Relaxed structures: BeTe

Hydrostatic pressure was applied to BeTe. The atoms and the lattice relaxed at each pressure.

BeTe (F-43m), at 0.5 GPa, relaxed in PBEsol (VASP):
{"group": "F-43m", "cell": {"a": 5.597}, "sites": [["Be", "4a", 0, 0, 0], ["Te", "4d", 0.25, 0.25, 0.75]]}

BeTe (F-43m), at 0.5 GPa, relaxed in LDA (Quantum ESPRESSO):
{"group": "F-43m", "cell": {"a": 5.544}, "sites": [["Be", "4a", 0, 0, 0], ["Te", "4d", 0.25, 0.25, 0.75]]}

BeTe (F-43m), at 1 GPa, relaxed in PBEsol (VASP):
{"group": "F-43m", "cell": {"a": 5.582}, "sites": [["Be", "4a", 0, 0, 0], ["Te", "4d", 0.25, 0.25, 0.75]]}

BeTe (F-43m), at 1 GPa, relaxed in LDA (Quantum ESPRESSO):
{"group": "F-43m", "cell": {"a": 5.53}, "sites": [["Be", "4a", 0, 0, 0], ["Te", "4d", 0.25, 0.25, 0.75]]}

BeTe (F-43m), at 1.5 GPa, relaxed in PBEsol (VASP):
{"group": "F-43m", "cell": {"a": 5.568}, "sites": [["Be", "4a", 0, 0, 0], ["Te", "4d", 0.25, 0.25, 0.75]]}

BeTe (F-43m), at 1.5 GPa, relaxed in LDA (Quantum ESPRESSO):
{"group": "F-43m", "cell": {"a": 5.517}, "sites": [["Be", "4a", 0, 0, 0], ["Te", "4d", 0.25, 0.25, 0.75]]}

BeTe (F-43m), at 2 GPa, relaxed in PBEsol (VASP):
{"group": "F-43m", "cell": {"a": 5.554}, "sites": [["Be", "4a", 0, 0, 0], ["Te", "4d", 0.25, 0.25, 0.75]]}

BeTe (F-43m), at 2 GPa, relaxed in LDA (Quantum ESPRESSO):
{"group": "F-43m", "cell": {"a": 5.504}, "sites": [["Be", "4a", 0, 0, 0], ["Te", "4d", 0.25, 0.25, 0.75]]}
